Relaxed structures: TiSi

In TiSi, one Ti atom in 16 was replaced by Zr, Nb or Ta. All runs used one cell of 32 atoms, in which the atoms and the lattice relaxed.

Zr substituting for Ti in TiSi (Cmmm), 1 in 16, relaxed in PBE:
{"group": "Fmmm", "cell": {"a": 8.496, "b": 14.657, "c": 15.258}, "sites": [["Si", "16j", 0.25, 0.25, 0.1256], ["Si", "16m", 0, 0.1239, 0.1266], ["Si", "16m", 0, 0.1301, 0.374], ["Si", "16n", 0.235, 0, 0.1261], ["Ti", "4a", 0, 0, 0], ["Ti", "8c", 0, 0.25, 0.25], ["Ti", "8h", 0, 0.25, 0], ["Ti", "8i", 0, 0, 0.2565], ["Ti", "16k", 0.25, 0.1254, 0.25], ["Ti", "16o", 0.2445, 0.1271, 0], ["Zr", "4b", 0, 0, 0.5]]}

Nb substituting for Ti in TiSi (Cmmm), 1 in 16, relaxed in PBE:
{"group": "Fmmm", "cell": {"a": 8.506, "b": 14.517, "c": 15.236}, "sites": [["Nb", "4b", 0, 0, 0.5], ["Si", "16j", 0.25, 0.25, 0.125], ["Si", "16m", 0, 0.1246, 0.1256], ["Si", "16m", 0, 0.1267, 0.3744], ["Si", "16n", 0.2442, 0, 0.1255], ["Ti", "4a", 0, 0, 0], ["Ti", "8c", 0, 0.25, 0.25], ["Ti", "8h", 0, 0.2494, 0.5], ["Ti", "8i", 0, 0, 0.2526], ["Ti", "16k", 0.25, 0.1251, 0.25], ["Ti", "16o", 0.2482, 0.1251, 0]]}

Ta substituting for Ti in TiSi (Cmmm), 1 in 16, relaxed in PBE:
{"group": "Fmmm", "cell": {"a": 8.512, "b": 14.517, "c": 15.226}, "sites": [["Si", "16j", 0.25, 0.25, 0.1251], ["Si", "16m", 0, 0.1246, 0.3745], ["Si", "16m", 0, 0.1265, 0.1255], ["Si", "16n", 0.2446, 0, 0.3747], ["Ta", "4a", 0, 0, 0], ["Ti", "4b", 0, 0, 0.5], ["Ti", "8c", 0, 0.25, 0.25], ["Ti", "8h", 0, 0.2497, 0], ["Ti", "8i", 0, 0, 0.2476], ["Ti", "16k", 0.25, 0.125, 0.25], ["Ti", "16o", 0.2483, 0.1251, 0.5]]}
